Relaxed structures: MgTlF3

One point defect at a time was put into MgTlF3: Tl vacancy; Tl interstitial; Cu interstitial. The perfect cell has 40 atoms. Its lattice was held, and the atoms relaxed.

MgTlF3 (Pm-3m), relaxed in r2SCAN:
{"group": "Pm-3m", "cell": {"a": 4.08}, "sites": [["F", "3c", 0, 0.5, 0.5], ["Mg", "1b", 0.5, 0.5, 0.5], ["Tl", "1a", 0, 0, 0]]}

MgTlF3 (Pm-3m), relaxed in PBEsol:
{"group": "Pm-3m", "cell": {"a": 4.077}, "sites": [["F", "3c", 0, 0.5, 0.5], ["Mg", "1b", 0.5, 0.5, 0.5], ["Tl", "1a", 0, 0, 0]]}

A neutral Tl vacancy in MgTlF3 (Pm-3m), 40-atom cell, spin-polarized, relaxed in r2SCAN:
{"group": "Pm-3m", "cell": {"a": 8.16}, "sites": [["F", "12i", 0, 0.2548, 0.2548], ["F", "12j", 0.2505, 0.2505, 0.5], ["Mg", "8g", 0.2462, 0.2462, 0.2462], ["Tl", "1b", 0.5, 0.5, 0.5], ["Tl", "3c", 0, 0.5, 0.5], ["Tl", "3d", 0, 0, 0.5]]}

A neutral Tl vacancy in MgTlF3 (Pm-3m), 40-atom cell, spin-polarized, relaxed in PBEsol:
{"group": "Pm-3m", "cell": {"a": 8.153}, "sites": [["F", "12i", 0, 0.2555, 0.2555], ["F", "12j", 0.2505, 0.2505, 0.5], ["Mg", "8g", 0.2465, 0.2465, 0.2465], ["Tl", "1b", 0.5, 0.5, 0.5], ["Tl", "3c", 0, 0.5, 0.5], ["Tl", "3d", 0, 0, 0.5]]}

A neutral Tl interstitial in MgTlF3 (Pm-3m), 40-atom cell, spin-polarized, relaxed in r2SCAN:
{"group": "P4/mmm", "cell": {"a": 8.16, "c": 8.16}, "sites": [["F", "4l", 0, 0.2968, 0], ["F", "4m", 0, 0.2808, 0.5], ["F", "4n", 0.2629, 0.5, 0], ["F", "4o", 0.2595, 0.5, 0.5], ["F", "8r", 0.2483, 0.2483, 0.2498], ["Mg", "4j", 0.2601, 0.2601, 0], ["Mg", "4k", 0.2568, 0.2568, 0.5], ["Tl", "1a", 0, 0, 0], ["Tl", "2g", 0, 0, 0.3291], ["Tl", "2h", 0.5, 0.5, 0.252], ["Tl", "4i", 0, 0.5, 0.2524]]}

A neutral Tl interstitial in MgTlF3 (Pm-3m), 40-atom cell, spin-polarized, relaxed in PBEsol:
{"group": "P4/mmm", "cell": {"a": 8.153, "c": 8.153}, "sites": [["F", "4l", 0, 0.2966, 0], ["F", "4m", 0, 0.2795, 0.5], ["F", "4n", 0.263, 0.5, 0], ["F", "4o", 0.2592, 0.5, 0.5], ["F", "8r", 0.2478, 0.2478, 0.2498], ["Mg", "4j", 0.26, 0.26, 0], ["Mg", "4k", 0.2567, 0.2567, 0.5], ["Tl", "1a", 0, 0, 0], ["Tl", "2g", 0, 0, 0.3288], ["Tl", "2h", 0.5, 0.5, 0.252], ["Tl", "4i", 0, 0.5, 0.2526]]}

A neutral Cu interstitial in MgTlF3 (Pm-3m), 40-atom cell, relaxed in r2SCAN:
{"group": "P4/mmm", "cell": {"a": 8.16, "c": 8.16}, "sites": [["Cu", "1a", 0, 0, 0], ["F", "4l", 0, 0.2713, 0], ["F", "4m", 0, 0.2691, 0.5], ["F", "4n", 0.256, 0.5, 0], ["F", "4o", 0.2562, 0.5, 0.5], ["F", "8r", 0.2495, 0.2495, 0.2511], ["Mg", "4j", 0.2535, 0.2535, 0], ["Mg", "4k", 0.2561, 0.2561, 0.5], ["Tl", "2g", 0, 0, 0.3058], ["Tl", "2h", 0.5, 0.5, 0.2482], ["Tl", "4i", 0, 0.5, 0.2494]]}

A neutral Cu interstitial in MgTlF3 (Pm-3m), 40-atom cell, relaxed in PBEsol:
{"group": "P4/mmm", "cell": {"a": 8.153, "c": 8.153}, "sites": [["Cu", "1a", 0, 0, 0], ["F", "4l", 0, 0.2721, 0], ["F", "4m", 0, 0.268, 0.5], ["F", "4n", 0.2562, 0.5, 0], ["F", "4o", 0.256, 0.5, 0.5], ["F", "8r", 0.2493, 0.2493, 0.2511], ["Mg", "4j", 0.2534, 0.2534, 0], ["Mg", "4k", 0.2559, 0.2559, 0.5], ["Tl", "2g", 0, 0, 0.3056], ["Tl", "2h", 0.5, 0.5, 0.248], ["Tl", "4i", 0, 0.5, 0.2495]]}
